Relaxed structures: Ti2PtAgAl2

Films of Ti2PtAgAl2 with (11-20) faces were cut to different thicknesses. Each has the bulk's composition, and bare surfaces. The in-plane lattice was held at the bulk's, and all atoms relaxed.

Ti2PtAgAl2 (P-6m2), relaxed in r2SCAN:
{"group": "P-6m2", "cell": {"a": 4.438, "c": 5.547}, "sites": [["Ag", "1f", "2/3", "1/3", 0.5], ["Al", "1d", "1/3", "2/3", 0.5], ["Al", "1e", "2/3", "1/3", 0], ["Pt", "1c", "1/3", "2/3", 0], ["Ti", "2g", 0, 0, 0.244]]}

The (11-20) surface of Ti2PtAgAl2 (P-6m2), 4.4 Å film, relaxed in r2SCAN:
12
Lattice="5.5478 0 0 0 7.6856 0 0 0 15.2109" pbc="T T F"
Al 0 6.242 6.199
Ag 2.774 6.273 6.178
Al 2.774 1.472 6.329
Pt 0 1.427 6.528
Ti 1.355 3.821 6.957
Ti 4.193 3.821 6.957
Ti 1.355 7.664 8.254
Ti 4.193 7.664 8.254
Pt 0 5.27 8.683
Al 2.774 5.314 8.881
Al 0 2.399 9.012
Ag 2.774 2.43 9.033

The (11-20) surface of Ti2PtAgAl2 (P-6m2), 4.4 Å film, relaxed in PBEsol:
12
Lattice="5.4934 0 0 0 7.6585 0 0 0 15.2109" pbc="T T F"
Al 0 6.273 6.218
Ag 2.747 6.276 6.239
Al 2.747 1.423 6.346
Pt 0 1.397 6.549
Ti 1.328 3.803 6.871
Ti 4.166 3.803 6.871
Ti 1.328 7.632 8.34
Ti 4.166 7.632 8.34
Pt 0 5.227 8.662
Al 2.747 5.252 8.865
Al 0 2.444 8.993
Ag 2.747 2.447 8.972

The (11-20) surface of Ti2PtAgAl2 (P-6m2), 6.6 Å film, relaxed in r2SCAN:
18
Lattice="5.5478 0 0 0 7.6856 0 0 0 17.4219" pbc="T T F"
Al 0 6.4 6.333
Ag 2.774 6.391 6.33
Al 2.774 1.351 6.361
Ti 1.334 3.845 6.557
Ti 4.214 3.845 6.557
Pt 0 1.29 6.654
Ag 2.774 2.511 8.711
Al 0 2.578 8.711
Al 2.774 5.143 8.711
Pt 0 5.161 8.711
Ti 1.351 7.607 8.711
Ti 4.197 7.607 8.711
Pt 0 1.29 10.768
Ti 1.334 3.845 10.864
Ti 4.214 3.845 10.864
Al 2.774 1.351 11.061
Al 0 6.4 11.089
Ag 2.774 6.391 11.092

The (11-20) surface of Ti2PtAgAl2 (P-6m2), 6.6 Å film, relaxed in PBEsol:
18
Lattice="5.4934 0 0 0 7.6585 0 0 0 17.4219" pbc="T T F"
Al 0 6.384 6.332
Al 2.747 1.335 6.361
Ag 2.747 6.361 6.362
Pt 0 1.295 6.64
Ti 1.315 3.83 6.576
Ti 4.178 3.83 6.576
Ag 2.747 2.5 8.711
Al 0 2.563 8.711
Pt 0 5.145 8.711
Al 2.747 5.129 8.711
Ti 1.33 7.589 8.711
Ti 4.163 7.589 8.711
Pt 0 1.295 10.782
Ti 1.315 3.83 10.845
Ti 4.178 3.83 10.845
Al 2.747 1.335 11.061
Al 0 6.384 11.089
Ag 2.747 6.361 11.06

The (11-20) surface of Ti2PtAgAl2 (P-6m2), 8.8 Å film, relaxed in r2SCAN:
24
Lattice="5.5478 0 0 0 7.6856 0 0 0 19.6328" pbc="T T F"
Al 0 6.369 6.303
Ag 2.774 6.378 6.291
Al 2.774 1.38 6.376
Pt 0 1.32 6.639
Ti 1.333 3.835 6.583
Ti 4.215 3.835 6.583
Ti 1.357 7.656 8.583
Ti 4.191 7.656 8.583
Pt 0 5.127 8.713
Al 2.774 5.116 8.678
Ag 2.774 2.544 8.779
Al 0 2.584 8.781
Pt 0 1.284 10.919
Al 0 6.427 10.852
Ag 2.774 6.387 10.854
Al 2.774 1.273 10.955
Ti 1.357 3.813 11.049
Ti 4.191 3.813 11.049
Pt 0 5.163 12.994
Ti 1.333 7.678 13.05
Ti 4.215 7.678 13.05
Al 0 2.526 13.33
Ag 2.774 2.535 13.342
Al 2.774 5.222 13.257

The (11-20) surface of Ti2PtAgAl2 (P-6m2), 8.8 Å film, relaxed in PBEsol:
24
Lattice="5.4934 0 0 0 7.6585 0 0 0 19.6328" pbc="T T F"
Ag 2.747 6.35 6.327
Al 0 6.356 6.308
Al 2.747 1.361 6.379
Pt 0 1.325 6.635
Ti 1.313 3.817 6.594
Ti 4.18 3.817 6.594
Ti 1.338 7.633 8.599
Ti 4.155 7.633 8.599
Pt 0 5.11 8.708
Al 2.747 5.101 8.68
Ag 2.747 2.535 8.775
Al 0 2.571 8.784
Al 0 6.4 10.849
Pt 0 1.28 10.924
Ag 2.747 6.364 10.858
Al 2.747 1.272 10.953
Ti 1.338 3.804 11.034
Ti 4.155 3.804 11.034
Pt 0 5.154 12.998
Ti 1.313 7.646 13.039
Ti 4.18 7.646 13.039
Al 0 2.527 13.325
Ag 2.747 2.52 13.306
Al 2.747 5.191 13.254
